Computed properties of Cr2CuN (Pmmn)

Cr2CuN was modelled from Cr2AuN (P21/m) by replacing Au by Cu.

Structure relaxed by PBEsol in our DFT code. Also run on that structure: the hybrid HSE06 (our DFT code). Relaxed separately: the machine-learned potential PET-OMat-S.

Computing times, on virtual CPUs of a shared AMD EPYC server
Method | k-points | One run
PBEsol (our DFT code) | 14×10×5 | 54 s on 1 CPU
r2SCAN (VASP) | 14×10×5 | not given
HSE12 (our DFT code) | 8×6×3 | 62 s on 2 CPUs
HSE06 (our DFT code) | 11×8×4 | 73 s on 4 CPUs
PET-OMat-S | n/a | under 1 s on 1 CPU
PBEsol+DMFT (w2dynamics) | 14×10×4 | not given
One run is the wall time to compute the 8-atom cell from scratch, at fixed geometry with those k-points, plus any analysis of its bands, orbitals and charges, which differs between methods. DMFT's k-points and times are for primitive cells, which can have fewer atoms, and one run covers its bands and all the iterations of its loop.

The properties listed below are for a state with no moment on Cr. HSE06 tends to make a metal's bands too wide and its moments too large, so a GGA is often nearer to measurement. The density of states is a broadened average over interpolated bands, and can be 20% or more from the value at the Fermi level itself.

Property | PBEsol | HSE06 | PET-OMat-S
Formation energy (eV/atom) | −0.222 | n/a | −0.132
Volume per atom (Å³) | 9.90 | n/a | 10.29
Density of states at E_F (states/eV per atom) | 0.85 | 0.59 | n/a
Highest phonon at Γ (cm⁻¹) | 685 | n/a | 613

It has no band gap in PBEsol, and the states at the Fermi level are mainly Cr d. It has none in HSE06 either. Dynamical mean-field theory (PBEsol+DMFT in w2dynamics; U = 5.7 eV and J = 0.7 eV on Cr d; U = 9.4 eV and J = 0.98 eV on Cu d; a static U of 6 eV on N p) describes the paramagnet at 600 K. Such results depend on U and J, and some true Mott insulators stay metals. The paramagnet is a Fermi liquid. It has a mass enhancement of 1.6 and no large unscreened d moment.

At 0 K, PBEsol finds no imaginary vibration at the zone centre, though PET-OMat-S finds it unstable, with imaginary vibration at the zone centre (down to 34i cm⁻¹).

The crystal is orthorhombic (Pmmn). Its primitive cell in JSON:
{"lattice_angstrom": [[2.653, 0.0, 0.0171], [0.0, 3.8106, 0.0], [-0.0504, 0.0, 7.8367]], "species": ["N", "N", "Cr", "Cr", "Cr", "Cr", "Cu", "Cu"], "fractional": [[0.75, 0.25, 0.9146], [0.25, 0.75, 0.0854], [0.25, 0.25, 0.1073], [0.75, 0.75, 0.8927], [0.25, 0.25, 0.7442], [0.75, 0.75, 0.2558], [0.25, 0.25, 0.4271], [0.75, 0.75, 0.5729]]}